Relaxed structures: HfW

Films of HfW with (110) faces were cut to different thicknesses. Each has the bulk's composition, and bare surfaces. The in-plane lattice was held at the bulk's, and all atoms relaxed.

The (110) surface of HfW (Pm-3m), 7.0 Å film, relaxed in PBEsol (GPAW):
6
Lattice="4.667 0 0 0 3.3 0 0 0 17.6588" pbc="T T F"
Hf 2.333 0 6.524
W 0 1.65 6.621
Hf 0 0 8.829
W 2.333 1.65 8.829
W 0 1.65 11.038
Hf 2.333 0 11.134

The (110) surface of HfW (Pm-3m), 9.3 Å film, relaxed in PBEsol (GPAW):
8
Lattice="4.667 0 0 0 3.3 0 0 0 19.9882" pbc="T T F"
Hf 2.333 0 6.496
W 0 1.65 6.705
W 2.333 1.65 8.727
Hf 0 0 8.891
Hf 2.333 0 11.097
W 0 1.65 11.261
W 2.333 1.65 13.283
Hf 0 0 13.492

The (110) surface of HfW (Pm-3m), 11.6 Å film, relaxed in PBEsol (GPAW):
10
Lattice="4.667 0 0 0 3.3 0 0 0 22.3176" pbc="T T F"
Hf 2.333 0 6.459
W 0 1.65 6.731
W 2.333 1.65 8.701
Hf 0 0 8.893
Hf 2.333 0 11.159
W 0 1.65 11.159
Hf 0 0 13.425
W 2.333 1.65 13.617
W 0 1.65 15.587
Hf 2.333 0 15.858

The (110) surface of HfW (Pm-3m), 14.0 Å film, relaxed in PBEsol (GPAW):
12
Lattice="4.667 0 0 0 3.3 0 0 0 24.647" pbc="T T F"
Hf 2.333 0 6.458
W 0 1.65 6.727
W 2.333 1.65 8.694
Hf 0 0 8.897
Hf 2.333 0 11.143
W 0 1.65 11.207
W 2.333 1.65 13.44
Hf 0 0 13.504
Hf 2.333 0 15.75
W 0 1.65 15.953
W 2.333 1.65 17.92
Hf 0 0 18.189
